Relaxed structures: Sr3Ni2O5

In Sr3Ni2O5, every Sr atom was replaced by Ca, Ba or Pb. Each began in the structure of Sr3Ni2O5, and the atoms and the lattice relaxed within its symmetry.

Ca3Ni2O5 (Cmmm), spin-polarized, unstable to distortion according to a learned potential, relaxed in PBEsol (VASP):
{"group": "Cmmm", "cell": {"a": 3.716, "b": 19.663, "c": 3.141}, "sites": [["Ca", "2a", 0, 0, 0], ["Ca", "4i", 0, 0.1846, 0], ["Ni", "4j", 0, 0.4035, 0.5], ["O", "2c", 0, 0.5, 0.5], ["O", "4j", 0, 0.0955, 0.5], ["O", "4j", 0, 0.3075, 0.5]]}

Ba3Ni2O5 (Cmmm), spin-polarized, unstable to distortion according to a learned potential, relaxed in PBEsol (VASP):
{"group": "Cmmm", "cell": {"a": 3.924, "b": 21.492, "c": 3.705}, "sites": [["Ba", "2a", 0, 0, 0], ["Ba", "4i", 0, 0.177, 0], ["Ni", "4j", 0, 0.4115, 0.5], ["O", "2c", 0, 0.5, 0.5], ["O", "4j", 0, 0.0923, 0.5], ["O", "4j", 0, 0.3248, 0.5]]}

Pb3Ni2O5 (Cmmm), spin-polarized, unstable to distortion according to a learned potential, relaxed in PBEsol (VASP):
{"group": "Cmmm", "cell": {"a": 3.837, "b": 21.422, "c": 3.452}, "sites": [["Ni", "4j", 0, 0.4114, 0.5], ["O", "2c", 0, 0.5, 0.5], ["O", "4j", 0, 0.0942, 0.5], ["O", "4j", 0, 0.3262, 0.5], ["Pb", "2a", 0, 0, 0], ["Pb", "4i", 0, 0.1793, 0]]}

Ba3Ni2O5 (Cmmm), held on the lattice of Sr3Ni2O5, spin-polarized, relaxed in r2SCAN (VASP):
{"group": "Cmmm", "cell": {"a": 3.823, "b": 20.632, "c": 3.446}, "sites": [["Ba", "2a", 0, 0, 0], ["Ba", "4i", 0, 0.1864, 0], ["Ni", "4j", 0, 0.4069, 0.5], ["O", "2c", 0, 0.5, 0.5], ["O", "4j", 0, 0.0962, 0.5], ["O", "4j", 0, 0.3168, 0.5]]}

Ba3Ni2O5 (Cmmm), held on the lattice of Sr3Ni2O5, spin-polarized, relaxed in PBEsol (VASP):
{"group": "Cmmm", "cell": {"a": 3.811, "b": 20.533, "c": 3.416}, "sites": [["Ba", "2a", 0, 0, 0], ["Ba", "4i", 0, 0.1865, 0], ["Ni", "4j", 0, 0.4071, 0.5], ["O", "2c", 0, 0.5, 0.5], ["O", "4j", 0, 0.0962, 0.5], ["O", "4j", 0, 0.3164, 0.5]]}
